Relaxed structures: TiV2Ir

One point defect at a time was put into TiV2Ir: Ti vacancy; V-on-Ir antisite. The perfect cell has 32 atoms. Its lattice was held, and the atoms relaxed.

TiV2Ir (P42/mmc), relaxed in PBEsol:
{"group": "P4_2/mmc", "cell": {"a": 4.786, "c": 4.825}, "sites": [["Ir", "2c", 0, 0.5, 0], ["Ti", "2e", 0, 0, 0.25], ["V", "4k", 0.2528, 0.5, 0.5]]}

TiV2Ir (P42/mmc), relaxed in r2SCAN+SOC:
{"group": "P4_2/mmc", "cell": {"a": 4.809, "c": 4.87}, "sites": [["Ir", "2c", 0, 0.5, 0], ["Ti", "2e", 0, 0, 0.25], ["V", "4k", 0.2526, 0.5, 0.5]]}

A neutral Ti vacancy in TiV2Ir (P42/mmc), 32-atom cell, relaxed in r2SCAN:
{"group": "I-4m2", "cell": {"a": 9.619, "c": 9.741}, "sites": [["Ir", "8i", 0, 0.2443, 0.6291], ["Ir", "8i", 0, 0.2512, 0.1192], ["Ti", "2b", 0, 0, 0.5], ["Ti", "2c", 0, 0.5, 0.25], ["Ti", "2d", 0, 0.5, 0.75], ["Ti", "4e", 0, 0, 0.2138], ["Ti", "4f", 0, 0.5, 0.5021], ["V", "16j", 0.1236, 0.2451, 0.3733], ["V", "16j", 0.1296, 0.2527, 0.8769]]}

A neutral Ti vacancy in TiV2Ir (P42/mmc), 32-atom cell, relaxed in PBEsol:
{"group": "I-4m2", "cell": {"a": 9.572, "c": 9.65}, "sites": [["Ir", "8i", 0, 0.2444, 0.6291], ["Ir", "8i", 0, 0.2515, 0.119], ["Ti", "2b", 0, 0, 0.5], ["Ti", "2c", 0, 0.5, 0.25], ["Ti", "2d", 0, 0.5, 0.75], ["Ti", "4e", 0, 0, 0.213], ["Ti", "4f", 0, 0.5, 0.5022], ["V", "16j", 0.1235, 0.2454, 0.3734], ["V", "16j", 0.1297, 0.2526, 0.8766]]}

A neutral Ti vacancy in TiV2Ir (P42/mmc), 32-atom cell, relaxed in r2SCAN+SOC:
{"group": "I-4m2", "cell": {"a": 9.617, "c": 9.741}, "sites": [["Ir", "8i", 0, 0.2444, 0.629], ["Ir", "8i", 0, 0.2513, 0.1194], ["Ti", "2b", 0, 0, 0.5], ["Ti", "2c", 0, 0.5, 0.25], ["Ti", "2d", 0, 0.5, 0.75], ["Ti", "4e", 0, 0, 0.2141], ["Ti", "4f", 0, 0.5, 0.502], ["V", "16j", 0.1237, 0.2452, 0.3732], ["V", "16j", 0.1294, 0.2526, 0.8769]]}

A neutral V-on-Ir antisite in TiV2Ir (P42/mmc), 32-atom cell, relaxed in r2SCAN:
{"group": "Immm", "cell": {"a": 9.619, "b": 9.619, "c": 9.741}, "sites": [["Ir", "2b", 0, 0.5, 0.5], ["Ir", "2c", 0, 0, 0.5], ["Ir", "2d", 0, 0.5, 0], ["Ir", "8k", 0.25, 0.25, 0.25], ["Ti", "8m", 0.2491, 0, 0.3762], ["Ti", "8m", 0.2495, 0, 0.1271], ["V", "2a", 0, 0, 0], ["V", "8l", 0, 0.1282, 0.2476], ["V", "8l", 0, 0.3758, 0.2487], ["V", "8n", 0.1221, 0.2506, 0.5], ["V", "8n", 0.1253, 0.2472, 0]]}

A neutral V-on-Ir antisite in TiV2Ir (P42/mmc), 32-atom cell, relaxed in PBEsol:
{"group": "Immm", "cell": {"a": 9.572, "b": 9.572, "c": 9.65}, "sites": [["Ir", "2b", 0, 0.5, 0.5], ["Ir", "2c", 0, 0, 0.5], ["Ir", "2d", 0, 0.5, 0], ["Ir", "8k", 0.25, 0.25, 0.25], ["Ti", "8m", 0.2494, 0, 0.1269], ["Ti", "8m", 0.2495, 0, 0.3761], ["V", "2a", 0, 0, 0], ["V", "8l", 0, 0.1279, 0.2482], ["V", "8l", 0, 0.3754, 0.2491], ["V", "8n", 0.1224, 0.2505, 0.5], ["V", "8n", 0.1248, 0.2474, 0]]}

A neutral V-on-Ir antisite in TiV2Ir (P42/mmc), 32-atom cell, relaxed in r2SCAN+SOC:
{"group": "Immm", "cell": {"a": 9.617, "b": 9.617, "c": 9.741}, "sites": [["Ir", "2b", 0, 0.5, 0.5], ["Ir", "2c", 0, 0, 0.5], ["Ir", "2d", 0, 0.5, 0], ["Ir", "8k", 0.25, 0.25, 0.25], ["Ti", "8m", 0.2493, 0, 0.3761], ["Ti", "8m", 0.2496, 0, 0.1271], ["V", "2a", 0, 0, 0], ["V", "8l", 0, 0.1281, 0.2478], ["V", "8l", 0, 0.3757, 0.2488], ["V", "8n", 0.1221, 0.2506, 0.5], ["V", "8n", 0.1252, 0.2473, 0]]}
